Relaxed structures: CoNiSi2

A uniaxial stress strained CoNiSi2 along [100]. Positive strain is tensile. The atoms and the rest of the lattice relaxed, so that the only stress is the imposed one.

CoNiSi2 (P21), -1.2% uniaxial strain along [100], relaxed in PBEsol (VASP):
{"group": "P2_1", "cell": {"a": 4.36, "b": 4.437, "c": 4.442, "beta": 90.19}, "sites": [["Co", "2a", 0.105, 0.3521, 0.8471], ["Ni", "2a", 0.4005, 0.1464, 0.3526], ["Si", "2a", 0.0924, 0.8472, 0.6588], ["Si", "2a", 0.4017, 0.6543, 0.1519]]}

CoNiSi2 (P21), -2.4% uniaxial strain along [100], relaxed in PBEsol (VASP):
{"group": "P2_1", "cell": {"a": 4.308, "b": 4.453, "c": 4.46, "beta": 90.13}, "sites": [["Co", "2a", 0.1048, 0.3527, 0.8457], ["Ni", "2a", 0.3999, 0.1458, 0.3516], ["Si", "2a", 0.0931, 0.848, 0.6597], ["Si", "2a", 0.4017, 0.6535, 0.1523]]}

CoNiSi2 (P21), -3.6% uniaxial strain along [100], relaxed in PBEsol (VASP):
{"group": "P2_1", "cell": {"a": 4.255, "b": 4.472, "c": 4.478, "beta": 90.07}, "sites": [["Co", "2a", 0.1046, 0.3532, 0.8445], ["Ni", "2a", 0.3993, 0.1453, 0.3507], ["Si", "2a", 0.0937, 0.8488, 0.6605], ["Si", "2a", 0.4017, 0.6527, 0.1526]]}

CoNiSi2 (P21), -3.6% uniaxial strain along [100], other dimensions held, relaxed in PBEsol (VASP):
{"group": "P2_1", "cell": {"a": 4.255, "b": 4.421, "c": 4.423, "beta": 90.23}, "sites": [["Co", "2a", 0.1039, 0.3525, 0.8449], ["Ni", "2a", 0.4003, 0.146, 0.3506], ["Si", "2a", 0.0934, 0.8487, 0.6597], ["Si", "2a", 0.4019, 0.6528, 0.1524]]}
